Crystal record: GeAl2Te4 (R-3m)

This crystal was modelled from GeIn2Te4 (R-3m; itself made from GeSb2Te4 by substitution) by replacing In by Sc, then replacing Sc by Al.

How was it computed?
VASP relaxed the cell in r2SCAN+D3(BJ), with PBE PAW potentials (Al, Ge_d, Te), a 500 eV cutoff, Gaussian smearing of 0.1 eV. A copy was also relaxed with rev-vdW-DF2 (VASP).

Computing times, on virtual CPUs of a shared AMD EPYC server
Method | k-points | One run
r2SCAN+D3(BJ) (VASP) | 12×12×12 | 3 min on 12 CPUs
rev-vdW-DF2 (VASP) | 12×12×12 | 4.3 min on 8 CPUs
r2SCAN+rVV10 (VASP) | 12×12×12 | 11 min on 6 CPUs
One run is the wall time to compute the 7-atom cell from scratch, at fixed geometry with those k-points, plus any analysis of its bands, orbitals and charges, which differs between methods.

A machine-learned potential finds that this structure, once disturbed, distorts and gains at least 69 meV per atom. The density of states is a broadened average over interpolated bands, and can be 20% or more from the value at the Fermi level itself.

Where are the atoms?
The crystal is trigonal (R-3m). Its primitive cell in POSCAR format:
GeAl2Te4
1.0
-1.9587 3.3925 0
1.9587 3.3925 0
1.9587 -1.1308 -14.5559
Ge Al Te
1 2 4
Direct
0 0 0
0.7135 0.1433 0.5702
0.2865 0.8567 0.4298
0.1113 0.4444 0.6669
0.8887 0.5556 0.3331
0.4101 0.295 0.1151
0.5899 0.705 0.8849

What does the calculation predict?
Property | r2SCAN+D3(BJ) | rev-vdW-DF2
Formation energy (eV/atom) | −0.082 | −0.090
Volume per atom (Å³) | 27.63 | 27.54
Density of states at E_F (states/eV per atom) | 0.41 | 0.49

It has no band gap in r2SCAN+D3(BJ), and the states at the Fermi level are mainly Te p.

What is known of its stability?
At 0 K, local-orbital LDA in the program SIESTA finds no imaginary vibration at the zone centre.